Relaxed structures: NiMg

Films of NiMg with (110) faces were cut to different thicknesses. Each has the bulk's composition, and bare surfaces. The in-plane lattice was held at the bulk's, and all atoms relaxed.

NiMg (Pm-3m), relaxed in LDA (CP2K):
{"group": "Pm-3m", "cell": {"a": 2.979}, "sites": [["Mg", "1b", 0.5, 0.5, 0.5], ["Ni", "1a", 0, 0, 0]]}

The (110) surface of NiMg (Pm-3m), 6.4 Å film, relaxed in PBEsol (GPAW):
6
Lattice="3.0088 0 0 0 4.2551 0 0 0 17.2554" pbc="T T F"
Mg 1.504 0 6.374
Ni 0 2.128 6.677
Ni 0 0 8.628
Mg 1.504 2.128 8.628
Ni 0 2.128 10.578
Mg 1.504 0 10.882

The (110) surface of NiMg (Pm-3m), 6.4 Å film, relaxed in LDA (CP2K):
6
Lattice="2.9788 0 0 0 4.2126 0 0 0 17.2554" pbc="T T F"
Mg 1.489 0 6.361
Ni 0 2.106 6.72
Ni 0 0 8.628
Mg 1.489 2.106 8.628
Ni 0 2.106 10.535
Mg 1.489 0 10.894

The (110) surface of NiMg (Pm-3m), 8.5 Å film, relaxed in PBEsol (GPAW):
8
Lattice="3.0088 0 0 0 4.2551 0 0 0 19.3831" pbc="T T F"
Mg 1.504 0 6.196
Ni 0 2.128 6.776
Ni 0 0 8.327
Mg 1.504 2.128 8.781
Mg 1.504 0 10.602
Ni 0 2.128 11.056
Ni 0 0 12.607
Mg 1.504 2.128 13.188

The (110) surface of NiMg (Pm-3m), 8.5 Å film, relaxed in LDA (CP2K):
8
Lattice="2.9788 0 0 0 4.2126 0 0 0 19.3831" pbc="T T F"
Mg 1.489 0 6.159
Ni 0 2.106 6.845
Ni 0 0 8.256
Mg 1.489 2.106 8.819
Mg 1.489 0 10.564
Ni 0 2.106 11.128
Ni 0 0 12.538
Mg 1.489 2.106 13.224

The (110) surface of NiMg (Pm-3m), 10.6 Å film, relaxed in PBEsol (GPAW):
10
Lattice="3.0088 0 0 0 4.2551 0 0 0 21.5108" pbc="T T F"
Mg 1.504 0 6.291
Ni 0 2.128 6.728
Ni 0 0 8.492
Mg 1.504 2.128 8.695
Mg 1.504 0 10.755
Ni 0 2.128 10.755
Mg 1.504 2.128 12.816
Ni 0 0 13.019
Ni 0 2.128 14.783
Mg 1.504 0 15.219

The (110) surface of NiMg (Pm-3m), 10.6 Å film, relaxed in LDA (CP2K):
10
Lattice="2.9788 0 0 0 4.2126 0 0 0 21.5108" pbc="T T F"
Mg 1.489 0 6.239
Ni 0 2.106 6.8
Ni 0 0 8.427
Mg 1.489 2.106 8.734
Mg 1.489 0 10.755
Ni 0 2.106 10.755
Mg 1.489 2.106 12.777
Ni 0 0 13.083
Ni 0 2.106 14.71
Mg 1.489 0 15.272

The (110) surface of NiMg (Pm-3m), 12.8 Å film, relaxed in PBEsol (GPAW):
12
Lattice="3.0088 0 0 0 4.2551 0 0 0 23.6385" pbc="T T F"
Mg 1.504 0 6.229
Ni 0 2.128 6.745
Ni 0 0 8.39
Mg 1.504 2.128 8.732
Mg 1.504 0 10.645
Ni 0 2.128 10.896
Ni 0 0 12.742
Mg 1.504 2.128 12.994
Mg 1.504 0 14.906
Ni 0 2.128 15.249
Ni 0 0 16.893
Mg 1.504 2.128 17.409

The (110) surface of NiMg (Pm-3m), 12.8 Å film, relaxed in LDA (CP2K):
12
Lattice="2.9788 0 0 0 4.2126 0 0 0 23.6385" pbc="T T F"
Mg 1.489 0 6.164
Ni 0 2.106 6.813
Ni 0 0 8.286
Mg 1.489 2.106 8.776
Mg 1.489 0 10.593
Ni 0 2.106 10.985
Ni 0 0 12.654
Mg 1.489 2.106 13.045
Mg 1.489 0 14.863
Ni 0 2.106 15.352
Ni 0 0 16.826
Mg 1.489 2.106 17.474
